Relaxed structures: HfZr2TiO8

In HfZr2TiO8 at 16 GPa, every Ti atom was replaced by Si or Ge. Each began in the structure of HfZr2TiO8, and the atoms and the lattice relaxed at 16 GPa within its symmetry.

HfZr2SiO8 (P-4m2), at 16 GPa, relaxed in PBE:
{"group": "P-4m2", "cell": {"a": 3.433, "c": 10.313}, "sites": [["Hf", "1d", 0, 0, 0.5], ["O", "2g", 0, 0.5, 0.1478], ["O", "2g", 0, 0.5, 0.3994], ["O", "2g", 0, 0.5, 0.6534], ["O", "2g", 0, 0.5, 0.922], ["Si", "1a", 0, 0, 0], ["Zr", "2f", 0.5, 0.5, 0.2457]]}

HfZr2GeO8 (P-4m2), at 16 GPa, relaxed in PBE:
{"group": "P-4m2", "cell": {"a": 3.478, "c": 10.303}, "sites": [["Ge", "1a", 0, 0, 0], ["Hf", "1d", 0, 0, 0.5], ["O", "2g", 0, 0.5, 0.1505], ["O", "2g", 0, 0.5, 0.4003], ["O", "2g", 0, 0.5, 0.6517], ["O", "2g", 0, 0.5, 0.9137], ["Zr", "2f", 0.5, 0.5, 0.2482]]}
